Relaxed structures: BaPtNiAl5

Films of BaPtNiAl5 with (100) faces were cut to different thicknesses. Each has the bulk's composition, and bare surfaces. Indices refer to the conventional cell of the ordered crystal (Imm2). The in-plane lattice was held at the bulk's, and all atoms relaxed.

The (100) surface of BaPtNiAl5 (Imm2), 4.1 Å film, relaxed in r2SCAN:
16
Lattice="7.2062 0 0 0 10.314 0 0 0 15.0511" pbc="T T F"
Ba 3.603 5.25 5.907
Al 0 5.206 6.564
Al 2.036 1.458 6.781
Al 5.17 1.458 6.781
Pt 0 2.8 6.775
Ni 0 7.511 6.792
Al 1.86 8.9 6.785
Al 5.346 8.9 6.785
Ni 3.603 2.354 8.26
Al 1.743 3.743 8.266
Al 5.463 3.743 8.266
Al 1.567 6.615 8.27
Al 5.639 6.615 8.27
Pt 3.603 7.957 8.276
Al 3.603 0.049 8.487
Ba 0 0.093 9.145

The (100) surface of BaPtNiAl5 (Imm2), 4.1 Å film, relaxed in PBEsol:
16
Lattice="7.1817 0 0 0 10.1828 0 0 0 15.0511" pbc="T T F"
Ba 3.591 5.145 6.037
Al 0 5.159 6.505
Al 2.06 1.442 6.739
Al 5.122 1.442 6.739
Pt 0 2.752 6.738
Al 1.915 8.78 6.745
Al 5.267 8.78 6.745
Ni 0 7.454 6.803
Ni 3.591 2.363 8.248
Al 1.676 3.689 8.306
Al 5.506 3.689 8.306
Al 1.531 6.534 8.312
Al 5.651 6.534 8.312
Pt 3.591 7.843 8.313
Al 3.591 0.068 8.546
Ba 0 0.053 9.014

The (100) surface of BaPtNiAl5 (Imm2), 6.2 Å film, relaxed in r2SCAN:
24
Lattice="7.2062 0 0 0 10.314 0 0 0 17.1021" pbc="T T F"
Ba 3.603 5.176 6.214
Al 2.187 8.772 6.54
Al 5.019 8.772 6.54
Al 2.231 1.58 6.641
Al 4.976 1.58 6.641
Pt 0 2.799 6.654
Ni 0 7.578 6.703
Al 0 5.236 6.828
Al 3.603 0.068 8.551
Ni 3.603 2.412 8.551
Al 1.475 3.523 8.551
Al 5.731 3.523 8.551
Al 1.377 6.864 8.551
Al 5.829 6.864 8.551
Pt 3.603 7.93 8.551
Ba 0 10.278 8.551
Al 0 5.236 10.274
Pt 0 2.799 10.448
Ni 0 7.578 10.399
Al 2.231 1.58 10.461
Al 4.976 1.58 10.461
Al 2.187 8.772 10.563
Al 5.019 8.772 10.563
Ba 3.603 5.176 10.888

The (100) surface of BaPtNiAl5 (Imm2), 6.2 Å film, relaxed in PBEsol:
24
Lattice="7.1817 0 0 0 10.1828 0 0 0 17.1021" pbc="T T F"
Ba 3.591 5.095 6.262
Al 2.215 1.547 6.644
Al 4.966 1.547 6.644
Al 2.168 8.675 6.556
Al 5.013 8.675 6.556
Pt 0 2.758 6.672
Al 0 5.183 6.705
Ni 0 7.505 6.743
Al 3.591 0.068 8.551
Ni 3.591 2.4 8.551
Al 1.48 3.539 8.551
Al 5.702 3.539 8.551
Al 1.387 6.698 8.551
Al 5.795 6.698 8.551
Pt 3.591 7.808 8.551
Ba 0 10.146 8.551
Pt 0 2.758 10.43
Al 0 5.183 10.397
Ni 0 7.505 10.359
Al 2.215 1.547 10.458
Al 4.966 1.547 10.458
Al 2.168 8.675 10.546
Al 5.013 8.675 10.546
Ba 3.591 5.095 10.84

The (100) surface of BaPtNiAl5 (Imm2), 8.2 Å film, relaxed in r2SCAN:
32
Lattice="7.2062 0 0 0 10.314 0 0 0 19.1532" pbc="T T F"
Ba 3.603 5.178 6.248
Al 2.234 1.557 6.619
Al 4.972 1.557 6.619
Pt 0 2.798 6.61
Al 2.177 8.78 6.555
Al 5.029 8.78 6.555
Ni 0 7.583 6.688
Al 0 5.244 6.789
Al 1.44 3.471 8.527
Al 5.766 3.471 8.527
Ni 3.603 2.378 8.557
Al 1.343 6.899 8.557
Al 5.863 6.899 8.557
Pt 3.603 7.979 8.582
Ba 0 10.306 8.552
Al 3.603 0.087 8.712
Al 0 5.244 10.441
Al 2.26 1.742 10.596
Al 4.946 1.742 10.596
Pt 0 2.822 10.571
Ba 3.603 5.149 10.601
Ni 0 7.535 10.596
Al 2.163 8.628 10.626
Al 5.043 8.628 10.626
Al 3.603 0.087 12.364
Ni 3.603 2.426 12.465
Al 1.369 6.714 12.534
Al 5.837 6.714 12.534
Pt 3.603 7.955 12.543
Al 1.426 3.623 12.598
Al 5.78 3.623 12.598
Ba 0 0.021 12.906

The (100) surface of BaPtNiAl5 (Imm2), 8.2 Å film, relaxed in PBEsol:
32
Lattice="7.1817 0 0 0 10.1828 0 0 0 19.1532" pbc="T T F"
Ba 3.591 5.108 6.305
Al 2.219 1.548 6.631
Al 4.963 1.548 6.631
Pt 0 2.761 6.627
Al 2.167 8.656 6.572
Al 5.015 8.656 6.572
Al 0 5.191 6.672
Ni 0 7.504 6.727
Al 1.443 3.493 8.537
Al 5.739 3.493 8.537
Ba 0 10.166 8.533
Al 3.591 0.082 8.649
Ni 3.591 2.373 8.567
Al 1.348 6.742 8.576
Al 5.833 6.742 8.576
Pt 3.591 7.846 8.603
Al 0 5.174 10.504
Al 2.242 1.651 10.577
Al 4.939 1.651 10.577
Pt 0 2.754 10.55
Ba 3.591 5.075 10.621
Ni 0 7.464 10.586
Al 2.148 8.585 10.616
Al 5.034 8.585 10.616
Ni 3.591 2.412 12.426
Al 3.591 0.1 12.481
Al 1.372 6.639 12.523
Al 5.809 6.639 12.523
Pt 3.591 7.853 12.526
Al 1.424 3.565 12.581
Al 5.758 3.565 12.581
Ba 0 0.017 12.849

The (100) surface of BaPtNiAl5 (Imm2), 10.3 Å film, relaxed in r2SCAN:
40
Lattice="7.2062 0 0 0 10.314 0 0 0 21.2043" pbc="T T F"
Ba 3.603 5.163 6.213
Al 2.222 1.54 6.643
Al 4.984 1.54 6.643
Pt 0 2.796 6.607
Al 2.132 8.811 6.58
Al 5.074 8.811 6.58
Al 0 5.239 6.678
Ni 0 7.573 6.671
Ni 3.603 2.381 8.548
Al 1.438 3.509 8.518
Al 5.769 3.509 8.518
Al 1.342 6.845 8.534
Al 5.864 6.845 8.534
Pt 3.603 7.977 8.52
Ba 0 0.001 8.631
Al 3.603 0.089 8.789
Al 2.29 1.837 10.602
Al 4.916 1.837 10.602
Pt 0 2.881 10.602
Ba 3.603 5.165 10.602
Al 0 5.266 10.602
Ni 0 7.509 10.602
Al 2.209 8.518 10.602
Al 4.997 8.518 10.602
Al 3.603 0.089 12.416
Ba 0 0.001 12.573
Ni 3.603 2.381 12.657
Al 1.438 3.509 12.686
Al 5.769 3.509 12.686
Al 1.342 6.845 12.671
Al 5.864 6.845 12.671
Pt 3.603 7.977 12.684
Al 0 5.239 14.526
Ni 0 7.573 14.533
Al 2.222 1.54 14.561
Al 4.984 1.54 14.561
Pt 0 2.796 14.597
Al 2.132 8.811 14.624
Al 5.074 8.811 14.624
Ba 3.603 5.163 14.991

The (100) surface of BaPtNiAl5 (Imm2), 10.3 Å film, relaxed in PBEsol:
40
Lattice="7.1817 0 0 0 10.1828 0 0 0 21.2043" pbc="T T F"
Ba 3.591 5.089 6.282
Pt 0 2.758 6.634
Al 0 5.185 6.606
Al 2.119 8.709 6.6
Al 5.062 8.709 6.6
Al 2.207 1.519 6.662
Al 4.975 1.519 6.662
Ni 0 7.496 6.716
Al 1.44 3.508 8.538
Al 5.742 3.508 8.538
Pt 3.591 7.847 8.532
Ni 3.591 2.373 8.561
Al 1.346 6.712 8.554
Al 5.835 6.712 8.554
Ba 0 10.178 8.63
Al 3.591 0.085 8.753
Al 2.275 1.764 10.602
Al 4.906 1.764 10.602
Pt 0 2.809 10.602
Ba 3.591 5.093 10.602
Al 0 5.192 10.602
Ni 0 7.434 10.602
Al 2.193 8.454 10.602
Al 4.988 8.454 10.602
Al 3.591 0.085 12.451
Ni 3.591 2.373 12.643
Ba 0 10.178 12.574
Al 1.44 3.508 12.667
Al 5.742 3.508 12.667
Al 1.346 6.712 12.651
Al 5.835 6.712 12.651
Pt 3.591 7.847 12.673
Al 2.207 1.519 14.542
Al 4.975 1.519 14.542
Ni 0 7.496 14.489
Pt 0 2.758 14.57
Al 0 5.185 14.598
Al 2.119 8.709 14.605
Al 5.062 8.709 14.605
Ba 3.591 5.089 14.922
